Computed properties of Cu2Te2Se (C2/m)

Cu2Te2Se was modelled from Ag2Te2Se (C2/m) by replacing Ag by Cu.

r2SCAN: meta-GGA DFT (VASP), gave the structure
HSE06: hybrid DFT (VASP), at the r2SCAN geometry
PBEsol: plane-wave DFT (GPAW), relaxed for itself
BEEF-vdW: plane-wave DFT (VASP), relaxed for itself

Computing times, on virtual CPUs of a shared Intel Xeon server
Method | k-points | One run
r2SCAN (VASP) | 10×10×4 | not given
PBEsol (GPAW) | 10×10×4 | 2.1 min on 2 CPUs
BEEF-vdW (VASP) | 10×10×4 | not given
HSE06 (VASP) | 8×8×4 | not given
One run is the wall time to compute the 5-atom cell from scratch, at fixed geometry with those k-points, plus any analysis of its bands, orbitals and charges, which differs between methods. HSE06 (VASP) takes its exact exchange from every second k-point along each axis.

A machine-learned potential finds that this structure, once disturbed, distorts and gains at least 46 meV per atom. HSE06 tends to make a metal's bands too wide and its moments too large, so a GGA is often nearer to measurement. BEEF-vdW is a GGA with nonlocal correlation for dispersion forces, fitted with surface chemistry in mind. The density of states is a broadened average over interpolated bands, and can be 20% or more from the value at the Fermi level itself.

The crystal is monoclinic (C2/m). Its primitive cell in extended XYZ format, in Å:
5
Lattice="3.3807 -1.9409 0.0014 3.3807 1.9409 0.0014 -2.3435 0 8.4356" pbc="T T T"
Se 0 0 0
Cu -0.091 0 7.021
Cu 4.508 0 1.417
Te 2.253 0 2.828
Te 2.165 0 5.61

Formation energy (eV/atom): r2SCAN gives −0.009, PBEsol gives 0.003, BEEF-vdW gives 0.034
Volume per atom (Å³): r2SCAN gives 22.14, PBEsol gives 21.29, BEEF-vdW gives 23.33
Density of states at E_F (states/eV per atom): r2SCAN gives 0.53, HSE06 gives 0.41, PBEsol gives 0.49, BEEF-vdW gives 0.60

It has no band gap in r2SCAN, and the states at the Fermi level are mainly Cu d and Te p. It has none in HSE06 either. Local-orbital LDA in the program SIESTA has no result, as its relaxation didn't settle in 14 steps. The machine-learned potential SevenNet-l3i5 has no result, as it relaxes the parent to another structure.